Relaxed structures: CoAsS4

In CoAsS4, every As atom was replaced by P, Sb or Bi. Each began in the structure of CoAsS4, and the atoms and the lattice relaxed within its symmetry.

CoAsS4 (C2/m), relaxed in vdW-DF2 (SIESTA):
{"group": "C2/m", "cell": {"a": 11.698, "b": 3.536, "c": 6.13, "beta": 99.99}, "sites": [["As", "2d", 0, 0.5, 0.5], ["Co", "2a", 0, 0, 0], ["S", "4i", 0.1109, 0.5, 0.887], ["S", "4i", 0.1214, 0, 0.3476]]}

CoPS4 (C2/m), relaxed in rVV10 (our DFT code):
{"group": "C2/m", "cell": {"a": 11.366, "b": 3.313, "c": 5.717, "beta": 100.68}, "sites": [["Co", "2a", 0, 0, 0], ["P", "2d", 0, 0.5, 0.5], ["S", "4i", 0.1091, 0.5, 0.8705], ["S", "4i", 0.1157, 0, 0.3683]]}

CoSbS4 (C2/m), relaxed in rVV10 (our DFT code):
{"group": "C2/m", "cell": {"a": 11.295, "b": 3.55, "c": 6.148, "beta": 100.63}, "sites": [["Co", "2a", 0, 0, 0], ["S", "4i", 0.113, 0.5, 0.8983], ["S", "4i", 0.1269, 0, 0.3401], ["Sb", "2d", 0, 0.5, 0.5]]}

CoBiS4 (C2/m), relaxed in rVV10 (our DFT code):
{"group": "C2/m", "cell": {"a": 10.873, "b": 3.641, "c": 6.396, "beta": 100.97}, "sites": [["Bi", "2d", 0, 0.5, 0.5], ["Co", "2a", 0, 0, 0], ["S", "4i", 0.1161, 0.5, 0.913], ["S", "4i", 0.1359, 0, 0.3242]]}

CoBiS4 (C2/m), relaxed in vdW-DF2 (SIESTA):
{"group": "C2/m", "cell": {"a": 11.327, "b": 3.759, "c": 6.62, "beta": 100.14}, "sites": [["Bi", "2d", 0, 0.5, 0.5], ["Co", "2a", 0, 0, 0], ["S", "4i", 0.1145, 0.5, 0.9106], ["S", "4i", 0.1328, 0, 0.319]]}

CoSbS4 (C2/m), held on the lattice of CoAsS4, relaxed in r2SCAN+rVV10 (our DFT code):
{"group": "C2/m", "cell": {"a": 11.43, "b": 3.347, "c": 5.78, "beta": 100.08}, "sites": [["Co", "2a", 0, 0, 0], ["S", "4i", 0.1141, 0.5, 0.8955], ["S", "4i", 0.1274, 0, 0.3463], ["Sb", "2d", 0, 0.5, 0.5]]}

CoSbS4 (C2/m), held on the lattice of CoAsS4, relaxed in rVV10 (our DFT code):
{"group": "C2/m", "cell": {"a": 11.23, "b": 3.425, "c": 5.916, "beta": 100.38}, "sites": [["Co", "2a", 0, 0, 0], ["S", "4i", 0.1164, 0.5, 0.8991], ["S", "4i", 0.1311, 0, 0.3439], ["Sb", "2d", 0, 0.5, 0.5]]}
